Relaxed structures: Sr2O5I

In Sr2O5I, every Sr atom was replaced by Ca or Ba. Each began in the structure of Sr2O5I, and the atoms and the lattice relaxed within its symmetry.

Sr2O5I (C2), relaxed in vdW-DF3-opt1 (Quantum ESPRESSO):
{"group": "C2", "cell": {"a": 10.85, "b": 4.671, "c": 6.783, "beta": 123.08}, "sites": [["I", "2a", 0, 0.0189, 0], ["O", "2a", 0, 0.4243, 0], ["O", "4c", 0.0415, 0.9872, 0.32], ["O", "4c", 0.2142, 0.9976, 0.124], ["Sr", "4c", 0.2077, 0.9978, 0.7417]]}

Sr2O5I (C2), relaxed in r2SCAN+D3(BJ)-ATM (our DFT code):
{"group": "C2", "cell": {"a": 10.777, "b": 4.785, "c": 6.744, "beta": 123.36}, "sites": [["I", "2a", 0, 0.0192, 0], ["O", "2a", 0, 0.4027, 0], ["O", "4c", 0.041, 0.9903, 0.3165], ["O", "4c", 0.2127, 0.0015, 0.1256], ["Sr", "4c", 0.2109, 0.0016, 0.7441]]}

Sr2O5I (C2), relaxed in HSE06 (our DFT code):
{"group": "C2", "cell": {"a": 10.868, "b": 4.835, "c": 6.723, "beta": 123.75}, "sites": [["I", "2a", 0, 0.0209, 0], ["O", "2a", 0, 0.3975, 0], ["O", "4c", 0.0391, 0.9911, 0.3152], ["O", "4c", 0.2107, 0.0023, 0.128], ["Sr", "4c", 0.2106, 0.0017, 0.7465]]}

Ca2O5I (C2), relaxed in PBEsol (our DFT code) (doubtful: two programs disagree under PBEsol):
{"group": "C2", "cell": {"a": 10.579, "b": 4.441, "c": 6.532, "beta": 124.87}, "sites": [["Ca", "4c", 0.2015, 0.9946, 0.7475], ["I", "2a", 0, 0.0159, 0], ["O", "2a", 0, 0.4367, 0], ["O", "4c", 0.041, 0.9884, 0.3293], ["O", "4c", 0.2213, 0.995, 0.1357]]}

Ca2O5I (C2), relaxed in vdW-DF3-opt1 (Quantum ESPRESSO):
{"group": "C2", "cell": {"a": 10.597, "b": 4.399, "c": 6.583, "beta": 124.92}, "sites": [["Ca", "4c", 0.2003, 0.9931, 0.7459], ["I", "2a", 0, 0.0121, 0], ["O", "2a", 0, 0.4484, 0], ["O", "4c", 0.0423, 0.9877, 0.3312], ["O", "4c", 0.2234, 0.9932, 0.1354]]}

Ca2O5I (C2), relaxed in r2SCAN+D3(BJ)-ATM (our DFT code):
{"group": "C2", "cell": {"a": 10.461, "b": 4.533, "c": 6.531, "beta": 125.17}, "sites": [["Ca", "4c", 0.2049, 0.9969, 0.7494], ["I", "2a", 0, 0.0157, 0], ["O", "2a", 0, 0.4222, 0], ["O", "4c", 0.0423, 0.9909, 0.3284], ["O", "4c", 0.2233, 0.9976, 0.1374]]}

Ca2O5I (C2), relaxed in HSE06 (our DFT code):
{"group": "C2", "cell": {"a": 10.557, "b": 4.556, "c": 6.524, "beta": 125.2}, "sites": [["Ca", "4c", 0.2041, 0.9971, 0.7498], ["I", "2a", 0, 0.0171, 0], ["O", "2a", 0, 0.4181, 0], ["O", "4c", 0.0407, 0.9913, 0.3264], ["O", "4c", 0.22, 0.9982, 0.137]]}

Ba2O5I (C2), relaxed in PBEsol (our DFT code) (doubtful: two programs disagree under PBEsol):
{"group": "C2", "cell": {"a": 11.17, "b": 4.977, "c": 6.962, "beta": 121.78}, "sites": [["Ba", "4c", 0.2131, 0.0045, 0.7382], ["I", "2a", 0, 0.024, 0], ["O", "2a", 0, 0.3946, 0], ["O", "4c", 0.0406, 0.9862, 0.3076], ["O", "4c", 0.2031, 0.0043, 0.1126]]}

Ba2O5I (C2), relaxed in vdW-DF3-opt1 (Quantum ESPRESSO):
{"group": "C2", "cell": {"a": 11.154, "b": 4.884, "c": 7.066, "beta": 121.12}, "sites": [["Ba", "4c", 0.2116, 0.0028, 0.7333], ["I", "2a", 0, 0.0219, 0], ["O", "2a", 0, 0.4074, 0], ["O", "4c", 0.0438, 0.9851, 0.308], ["O", "4c", 0.2039, 0.0017, 0.1063]]}

Ba2O5I (C2), relaxed in r2SCAN+D3(BJ)-ATM (our DFT code):
{"group": "C2", "cell": {"a": 11.106, "b": 5.024, "c": 6.995, "beta": 121.52}, "sites": [["Ba", "4c", 0.2152, 0.0071, 0.7367], ["I", "2a", 0, 0.0211, 0], ["O", "2a", 0, 0.3852, 0], ["O", "4c", 0.0415, 0.988, 0.3049], ["O", "4c", 0.2024, 0.0061, 0.11]]}

Ba2O5I (C2), relaxed in HSE06 (our DFT code):
{"group": "C2", "cell": {"a": 11.221, "b": 5.129, "c": 6.943, "beta": 122.31}, "sites": [["Ba", "4c", 0.2154, 0.0072, 0.7416], ["I", "2a", 0, 0.0234, 0], ["O", "2a", 0, 0.3775, 0], ["O", "4c", 0.0384, 0.9897, 0.3045], ["O", "4c", 0.201, 0.0069, 0.1167]]}

Ba2O5I (C2), held on the lattice of Sr2O5I, relaxed in r2SCAN (our DFT code) (doubtful: two programs disagree under PBEsol):
{"group": "C2", "cell": {"a": 10.817, "b": 4.816, "c": 6.753, "beta": 123.45}, "sites": [["Ba", "4c", 0.2163, 0.0247, 0.7344], ["I", "2a", 0, 0.0137, 0], ["O", "2a", 0, 0.3929, 0], ["O", "4c", 0.0411, 0.9538, 0.3091], ["O", "4c", 0.2096, 0.0225, 0.1226]]}

Ba2O5I (C2), held on the lattice of Sr2O5I, relaxed in PBEsol (our DFT code) (doubtful: two programs disagree under PBEsol):
{"group": "C2", "cell": {"a": 10.851, "b": 4.726, "c": 6.729, "beta": 123.34}, "sites": [["Ba", "4c", 0.2136, 0.0224, 0.7336], ["I", "2a", 0, 0.0161, 0], ["O", "2a", 0, 0.4069, 0], ["O", "4c", 0.0416, 0.9491, 0.3115], ["O", "4c", 0.2097, 0.0213, 0.1209]]}

Ba2O5I (C2), held on the lattice of Sr2O5I, relaxed in vdW-DF3-opt1 (Quantum ESPRESSO):
{"group": "C2", "cell": {"a": 10.851, "b": 4.671, "c": 6.783, "beta": 123.09}, "sites": [["Ba", "4c", 0.2113, 0.0282, 0.7286], ["I", "2a", 0, 0.0154, 0], ["O", "2a", 0, 0.4196, 0], ["O", "4c", 0.0439, 0.9318, 0.3117], ["O", "4c", 0.2107, 0.0268, 0.1163]]}

Ba2O5I (C2), held on the lattice of Sr2O5I, relaxed in r2SCAN+D3(BJ)-ATM (our DFT code):
{"group": "C2", "cell": {"a": 10.777, "b": 4.785, "c": 6.744, "beta": 123.36}, "sites": [["Ba", "4c", 0.2158, 0.0263, 0.7328], ["I", "2a", 0, 0.0131, 0], ["O", "2a", 0, 0.3947, 0], ["O", "4c", 0.0416, 0.9501, 0.3092], ["O", "4c", 0.2099, 0.024, 0.1213]]}

Ba2O5I (C2), held on the lattice of Sr2O5I, relaxed in HSE06 (our DFT code):
{"group": "C2", "cell": {"a": 10.868, "b": 4.835, "c": 6.723, "beta": 123.75}, "sites": [["Ba", "4c", 0.2163, 0.0203, 0.7374], ["I", "2a", 0, 0.0146, 0], ["O", "2a", 0, 0.3898, 0], ["O", "4c", 0.0393, 0.9635, 0.3088], ["O", "4c", 0.2083, 0.0183, 0.1264]]}
